Relaxed structures: WMoSi4

Films of WMoSi4 with (100) faces were cut to different thicknesses. Each has the bulk's composition, and bare surfaces. Indices refer to the conventional cell of the ordered crystal (Cmmm). On the tetragonal axes of the simpler crystal in which Mo and W aren't told apart, (100) is of the type {110}. The in-plane lattice was held at the bulk's, and all atoms relaxed.

The (100) surface of WMoSi4 (Cmmm), 11.4 Å film, relaxed in PBE:
30
Lattice="4.5584 0 0 0 7.8703 0 0 0 22.1166" pbc="T T F"
Si 0 1.275 6.489
Si 2.279 2.666 6.484
Si 2.279 5.205 6.484
Si 0 6.595 6.489
Mo 2.279 0 6.601
W 0 3.935 6.608
W 0 0 8.804
Si 2.279 1.3 8.758
Si 0 2.637 8.764
Mo 2.279 3.935 8.811
Si 0 5.234 8.764
Si 2.279 6.57 8.758
Mo 2.279 0 11.058
Si 0 1.31 11.058
Si 2.279 2.619 11.058
W 0 3.935 11.058
Si 2.279 5.251 11.058
Si 0 6.56 11.058
W 0 0 13.312
Mo 2.279 3.935 13.305
Si 2.279 1.3 13.358
Si 0 2.637 13.352
Si 0 5.234 13.352
Si 2.279 6.57 13.358
Mo 2.279 0 15.516
W 0 3.935 15.509
Si 0 1.275 15.627
Si 2.279 2.666 15.632
Si 2.279 5.205 15.632
Si 0 6.595 15.627
